Relaxed structures: Cu2ZnSnS4

Biaxial strain was applied to Cu2ZnSnS4 in the (110) plane. Positive strain is tensile. Indices refer to the conventional cell of the ordered crystal (I-42m). On the tetragonal axes of the simpler crystal in which Zn and Sn aren't told apart, (110) is of the type {100}. The atoms and the rest of the lattice relaxed, so that the only stress is the imposed one.

Cu2ZnSnS4 (I-42m), +0.75% biaxial strain in the (110) plane, relaxed in PBEsol (VASP):
{"group": "Fmm2", "cell": {"a": 7.554, "b": 7.657, "c": 10.846}, "sites": [["Cu", "8b", 0.25, 0.25, 0.251], ["S", "8c", 0, 0.2412, 0.1337], ["S", "8d", 0.2411, 0, 0.8649], ["Sn", "4a", 0, 0, 0.5005], ["Zn", "4a", 0, 0, 0.0003]]}

Cu2ZnSnS4 (I-42m), +1.5% biaxial strain in the (110) plane, relaxed in PBEsol (VASP):
{"group": "Fmm2", "cell": {"a": 7.51, "b": 7.714, "c": 10.927}, "sites": [["Cu", "8b", 0.25, 0.25, 0.2519], ["S", "8c", 0, 0.2413, 0.1329], ["S", "8d", 0.2412, 0, 0.8645], ["Sn", "4a", 0, 0, 0.501], ["Zn", "4a", 0, 0, 0.0005]]}

Cu2ZnSnS4 (I-42m), +2.25% biaxial strain in the (110) plane, relaxed in PBEsol (VASP):
{"group": "Fmm2", "cell": {"a": 7.468, "b": 7.771, "c": 11.008}, "sites": [["Cu", "8b", 0.25, 0.25, 0.2527], ["S", "8c", 0, 0.2415, 0.1321], ["S", "8d", 0.2413, 0, 0.8641], ["Sn", "4a", 0, 0, 0.5015], ["Zn", "4a", 0, 0, 0.0007]]}

Cu2ZnSnS4 (I-42m), +2.25% biaxial strain in the (110) plane, other dimensions held, relaxed in PBEsol (VASP):
{"group": "Fmm2", "cell": {"a": 7.6, "b": 7.771, "c": 11.008}, "sites": [["Cu", "8b", 0.25, 0.25, 0.2514], ["S", "8c", 0, 0.2419, 0.133], ["S", "8d", 0.2418, 0, 0.865], ["Sn", "4a", 0, 0, 0.5008], ["Zn", "4a", 0, 0, 0.0003]]}
